Computed properties of RbGeCl3 (Amm2)

This crystal was modelled from RbPbCl3 (R-3) by replacing Pb by Ge, then relaxing it anew from a structure of space group Amm2.

How was it computed?
HSE06: hybrid DFT (VASP), gave the structure
r2SCAN: meta-GGA DFT (VASP), relaxed for itself
PET-MAD-S 1.6: machine-learned potential, relaxed for itself

Computing times, on virtual CPUs of a shared Intel Xeon server
Method | k-points | One run
HSE06 (VASP) | 3×2×2 | 6.5 min on 4 CPUs
r2SCAN (VASP) | 6×4×4 | 3.5 min on 2 CPUs
PET-MAD-S 1.6 | n/a | under 1 s on 1 CPU
One run is the wall time to compute the 10-atom cell from scratch, at fixed geometry with those k-points, plus any analysis of its bands, orbitals and charges, which differs between methods. Semilocal runs correct the energies, forces and stresses of HSE06 (VASP) for a coarse k-mesh, and a single run's time leaves them out.

A machine-learned potential finds that this structure, once disturbed, distorts and gains at least 26 meV per atom. The HSE06 k-mesh is coarse, which can put its gap about 0.05 eV off.

What does the calculation predict?
Method | Band gap (eV) | Formation energy (eV/atom) | Volume per atom (Å³) | Harmonic-mean electron mass (m_e)
HSE06 | 1.95 | −1.332 | 29.95 | n/a
r2SCAN | 1.39 | −1.455 | 29.20 | 0.221
PET-MAD-S 1.6 | n/a | −1.479 | 29.28 | n/a

In HSE06 the gap is direct. In VASP, PBEsol gives a band gap of 0.81 eV (while in GPAW it gives 0.71 eV). PBEsol in the program GPAW disagrees on the band gap, giving 0.71 eV.

What has been measured?
A sample of this composition has been made, with a cell that fits P21/m (Messer, 1978).

What is known of its stability?
At 0 K, PBEsol in the program GPAW finds it unstable, with imaginary vibration at the zone centre (down to 86i cm⁻¹). In HSE06 another structure, of space group R-3, lies 18 meV/atom lower.

Where are the atoms?
The crystal is orthorhombic (Amm2). Its primitive cell in extended XYZ format, in Å:
10
Lattice="5.3207 0 0 0 5.223 5.3883 0 -5.223 5.3883" pbc="T T T"
Cl 2.66 0 7.974
Cl 2.66 0 3.579
Cl 0 2.599 3.056
Cl 0 -2.599 3.056
Cl 2.66 3.103 6.043
Cl 2.66 -3.103 6.043
Rb 0 0 0.086
Rb 0 0 5.764
Ge 2.66 -2.547 2.961
Ge 2.66 2.547 2.961